Relaxed structures: MgPtO2

One point defect at a time was put into MgPtO2: Pt-on-Mg antisite; Pt vacancy. The perfect cell has 28 atoms. Its lattice was held, and the atoms relaxed.

A neutral Pt-on-Mg antisite in MgPtO2 (R-3m), 28-atom cell, relaxed in PBE (GPAW):
{"group": "R-3", "cell": {"a": 7.855, "c": 18.361}, "sites": [["Mg", "18f", 0.0447, 0.2335, 0.1666], ["O", "6c", 0, 0, 0.1053], ["O", "18f", 0.0455, 0.2345, 0.5599], ["O", "18f", 0.0462, 0.2398, 0.7733], ["Pt", "3a", 0, 0, 0], ["Pt", "3b", 0, 0, 0.5], ["Pt", "18f", 0.0439, 0.2315, 0.6676]]}

A neutral Pt vacancy in MgPtO2 (R-3m), 28-atom cell, relaxed in PBE (GPAW):
{"group": "R-3", "cell": {"a": 7.855, "c": 18.361}, "sites": [["Mg", "3b", 0, 0, 0.5], ["Mg", "18f", 0.0481, 0.2325, 0.1614], ["O", "6c", 0, 0, 0.1079], ["O", "18f", 0.0335, 0.233, 0.562], ["O", "18f", 0.0418, 0.2371, 0.7698], ["Pt", "18f", 0.0278, 0.2287, 0.6663]]}
